Relaxed structures: BaSrTi2O6

Biaxial strain was applied to BaSrTi2O6 in the (001) plane. Positive strain is tensile. Indices refer to the conventional cell of the ordered crystal (Amm2). On the cubic axes of the simpler crystal in which Sr and Ba aren't told apart, (001) is of the type {110}. The atoms and the rest of the lattice relaxed, so that the only stress is the imposed one.

BaSrTi2O6 (Amm2), +1.5% biaxial strain in the (001) plane, relaxed in PBE (VASP):
{"group": "Amm2", "cell": {"a": 8.037, "b": 5.777, "c": 5.685}, "sites": [["Ba", "2b", 0.5, 0, 0.9973], ["O", "2a", 0, 0, 0.5215], ["O", "2b", 0.5, 0, 0.5117], ["O", "8f", 0.2413, 0.2447, 0.2686], ["Sr", "2a", 0, 0, 0.9877], ["Ti", "4c", 0.2443, 0, 0.4826]]}

BaSrTi2O6 (Amm2), +3% biaxial strain in the (001) plane, relaxed in PBE (VASP):
{"group": "Amm2", "cell": {"a": 8.155, "b": 5.862, "c": 5.649}, "sites": [["Ba", "2b", 0.5, 0, 0.9969], ["O", "2a", 0, 0, 0.5211], ["O", "2b", 0.5, 0, 0.511], ["O", "8f", 0.2411, 0.243, 0.2696], ["Sr", "2a", 0, 0, 0.9876], ["Ti", "4c", 0.2437, 0, 0.4814]]}

BaSrTi2O6 (Amm2), +4.5% biaxial strain in the (001) plane, relaxed in PBE (VASP):
{"group": "Amm2", "cell": {"a": 8.274, "b": 5.948, "c": 5.618}, "sites": [["Ba", "2b", 0.5, 0, 0.9966], ["O", "2a", 0, 0, 0.5212], ["O", "2b", 0.5, 0, 0.5106], ["O", "8f", 0.2407, 0.2409, 0.2704], ["Sr", "2a", 0, 0, 0.9878], ["Ti", "4c", 0.2429, 0, 0.4799]]}

BaSrTi2O6 (Amm2), +4.5% biaxial strain in the (001) plane, other dimensions held, relaxed in PBE (VASP):
{"group": "Amm2", "cell": {"a": 8.274, "b": 5.948, "c": 5.727}, "sites": [["Ba", "2b", 0.5, 0, 0.9942], ["O", "2a", 0, 0, 0.524], ["O", "2b", 0.5, 0, 0.5121], ["O", "8f", 0.2407, 0.2401, 0.273], ["Sr", "2a", 0, 0, 0.9813], ["Ti", "4c", 0.2429, 0, 0.477]]}
